Relaxed structures: Ga3Al2PSb4

Films of Ga3Al2PSb4 with (100) faces were cut to different thicknesses. Each has the bulk's composition, and bare surfaces. Indices refer to the conventional cell of the ordered crystal (Imm2). On the tetragonal axes of the simpler crystal in which Al and Ga aren't told apart, (100) is of the type {100}. The in-plane lattice was held at the bulk's, and all atoms relaxed.

The (100) surface of Ga3Al2PSb4 (Imm2), 4.2 Å film, relaxed in PBEsol (VASP):
20
Lattice="4.2514 0 0 0 29.8635 0 0 0 15.122" pbc="T T F"
Sb 0 7.544 5.862
Sb 0 19.959 5.896
Sb 0 25.232 6.132
Sb 0 2.058 6.377
Al 2.126 26.495 7.02
Ga 2.126 8.545 7.067
P 0 13.63 7.11
Al 2.126 20.789 7.246
Ga 0 29.534 7.426
Ga 0 17.928 7.529
Ga 2.126 2.997 7.593
Ga 2.126 14.602 7.696
Al 0 5.857 7.876
P 2.126 28.562 8.012
Al 0 11.564 8.102
Ga 0 23.477 8.056
Sb 2.126 16.99 8.745
Sb 2.126 10.3 8.99
Sb 2.126 5.027 9.226
Sb 2.126 22.476 9.26

The (100) surface of Ga3Al2PSb4 (Imm2), 6.4 Å film, relaxed in PBEsol (VASP):
30
Lattice="4.2514 0 0 0 29.8635 0 0 0 17.2441" pbc="T T F"
Sb 0 1.191 6.19
Sb 0 7.389 6.183
Sb 0 19.381 6.178
Sb 0 25.589 6.176
P 0 13.432 6.488
Ga 2.126 2.542 6.918
Ga 2.126 8.722 6.934
Al 2.126 20.753 6.921
Ga 2.126 14.521 6.963
Al 2.126 26.91 6.993
Ga 0 0.047 8.622
Sb 2.126 4.57 8.622
Al 0 6.215 8.622
Sb 2.126 10.758 8.622
Al 0 12.39 8.622
Sb 2.126 16.613 8.622
Ga 0 18.24 8.622
Sb 2.126 22.805 8.622
Ga 0 24.452 8.622
P 2.126 28.607 8.622
Ga 2.126 2.542 10.326
Ga 2.126 8.722 10.31
Ga 2.126 14.521 10.281
Al 2.126 20.753 10.323
Al 2.126 26.91 10.251
P 0 13.432 10.756
Sb 0 1.191 11.054
Sb 0 7.389 11.061
Sb 0 19.381 11.066
Sb 0 25.589 11.068

The (100) surface of Ga3Al2PSb4 (Imm2), 8.5 Å film, relaxed in PBEsol (VASP):
40
Lattice="4.2514 0 0 0 29.8635 0 0 0 19.3662" pbc="T T F"
Sb 0 19.603 5.859
Sb 0 7.151 6.125
P 0 13.349 6.061
Sb 0 25.887 6.474
Ga 2.126 14.408 6.58
Sb 0 1.025 6.681
Ga 2.126 8.487 6.879
Al 2.126 20.804 6.859
Ga 2.126 2.374 7.416
Al 2.126 26.991 7.583
Al 0 12.217 8.125
Sb 2.126 16.538 8.117
Ga 0 18.114 8.07
Sb 2.126 10.634 8.377
Al 0 6.077 8.585
Ga 0 24.302 8.613
Sb 2.126 22.713 8.688
Sb 2.126 4.502 8.949
Ga 0 29.825 9.131
P 2.126 28.565 9.313
P 0 13.634 10.053
Ga 2.126 14.893 10.236
Sb 0 19.433 10.417
Sb 0 7.781 10.678
Ga 2.126 9.37 10.753
Al 2.126 21.008 10.781
Sb 0 25.566 10.989
Sb 0 1.606 11.249
Al 2.126 27.149 11.241
Ga 2.126 3.182 11.296
Al 0 12.06 11.783
Ga 0 17.306 11.951
Al 0 5.872 12.507
Ga 0 23.419 12.487
Sb 2.126 15.957 12.685
Ga 0 29.339 12.786
Sb 2.126 10.956 12.892
Sb 2.126 22.083 13.241
P 2.126 28.28 13.305
Sb 2.126 4.672 13.507
